Computed properties of SrCaCd4O6 (C2)

SrCaCd4O6 was modelled from SrCa5O6 (C2/m) by replacing 80% of the Ca by Cd in an ordered pattern.

Structure relaxed by HSE06 in our DFT code. Relaxed separately: r2SCAN (our DFT code) and the machine-learned potential MACE-MPA-0+D3(BJ).

Computing times, on virtual CPUs of a shared AMD EPYC server
Method | k-points | One run
HSE06 (our DFT code) | 3×3×3 | 80 s on 1 CPU
r2SCAN (our DFT code) | 6×6×5 | 2.5 min on 1 CPU
M05 (VASP) | 3×3×3 | not given
MACE-MPA-0+D3(BJ) | n/a | under 1 s on 1 CPU
One run is the wall time to compute the 12-atom cell from scratch, at fixed geometry with those k-points, plus any analysis of its bands, orbitals and charges, which differs between methods. Semilocal runs correct the energies, forces and stresses of HSE06 (our DFT code) for a coarse k-mesh, and a single run's time leaves them out.

The HSE06 k-mesh is coarse, which can put its gap about 0.05 eV off.

The crystal is monoclinic (C2). Its primitive cell in POSCAR format:
SrCaCd4O6
1.0
2.9109 -5.1077 0.0164
2.9109 5.1077 0.0164
-1.9084 0 5.5368
O Cd Ca Sr
6 4 1 1
Direct
0.2589 0.2605 0.7372
0.7395 0.7411 0.2628
0.9156 0.5688 0.7496
0.0845 0.4298 0.2519
0.4312 0.0844 0.2504
0.5702 0.9155 0.7481
0.4996 0.5004 0.5
0.6673 0.3327 0
0.3352 0.6648 0
0.8296 0.1704 0.5
0.1706 0.8294 0.5
0.9977 0.0023 0

Property | Method and value
Band gap (eV) | HSE06 gives 2.22, r2SCAN gives 1.42
Formation energy (eV/atom) | HSE06 gives −1.662, r2SCAN gives −1.874, MACE-MPA-0+D3(BJ) gives −1.857
Volume per atom (Å³) | HSE06 gives 13.75, r2SCAN gives 13.76, MACE-MPA-0+D3(BJ) gives 13.89
Bulk modulus (GPa) | MACE-MPA-0+D3(BJ) gives 111
Harmonic-mean electron mass (m_e) | r2SCAN gives 0.249
Shear modulus (GPa) | MACE-MPA-0+D3(BJ) gives 48

In HSE06 the gap is indirect. M05 typically makes a semiconductor's gap 0.8 eV too wide. The hybrid M05 in the program VASP disagrees on the band gap, giving 3.14 eV.

At 0 K, HSE06 finds no imaginary vibration at the zone centre. Its HSE06 energy of mixing from SrCa5O6 and SrCd5O6 in the C2/m structure is −8 meV/atom.